Tetragonal Al2Ge2O7 from first principles

Al2Ge2O7 was modelled from Y2Ge2O7 (P43212) by replacing Y by Al.

Structure relaxed by r2SCAN in our DFT code. Also run on that structure: the hybrid HSE06 (VASP). Relaxed separately: PBEsol (our DFT code).

Computing times, on virtual CPUs of a shared AMD EPYC server
Method | k-points | One run
r2SCAN (our DFT code) | 3×3×2 | 60 s on 2 CPUs
PBEsol (our DFT code) | 3×3×2 | 82 s on 1 CPU
OFR2 (VASP) | 3×3×2 | not given
HSE06 (VASP) | 2×2×1 | not given
DSH (VASP) | 2×2×1 | not given
One run is the wall time to compute the 44-atom cell from scratch, at fixed geometry with those k-points, plus any analysis of its bands, orbitals and charges, which differs between methods. One run of DSH (VASP) leaves out the run for its permittivity.

A machine-learned potential finds that this structure, once disturbed, distorts and gains at least 82 meV per atom.

Property | r2SCAN | HSE06 | PBEsol
Band gap (eV) | 4.10 | 5.16 | 3.33
Formation energy (eV/atom) | −2.304 | n/a | −2.174
Volume per atom (Å³) | 10.62 | n/a | 10.62
Harmonic-mean electron mass (m_e) | 0.349 | n/a | 0.327
Long-wavelength refractive index | 1.81 | n/a | 1.89
Highest TO phonon at Γ (cm⁻¹) | 960 | n/a | 930

In r2SCAN the gap is direct; the valence edge is mainly O p. The hybrid DSH in the program VASP disagrees on the band gap, giving 6.88 eV.

A sample of this composition has been made, with a cell that fits C2/c (Agafonov et al., 1986).

At 0 K, r2SCAN finds it unstable, with imaginary vibration at the zone centre (down to 162i cm⁻¹).

data_Al2Ge2O7
_symmetry_space_group_name_H-M 'P43212'
_symmetry_Int_Tables_number 96
_cell_length_a 6.778
_cell_length_b 6.778
_cell_length_c 10.174
_cell_angle_alpha 90
_cell_angle_beta 90
_cell_angle_gamma 90
loop_
_atom_site_label
_atom_site_fract_x
_atom_site_fract_y
_atom_site_fract_z
O1 0.1569 0.3518 0.2823
O2 0.3557 0.046 0.0555
O3 0.6769 0.6769 0
O4 0.434 0.4221 0.1466
Ge1 0.4081 0.3658 0.3379
Al1 0.1107 0.4265 0.115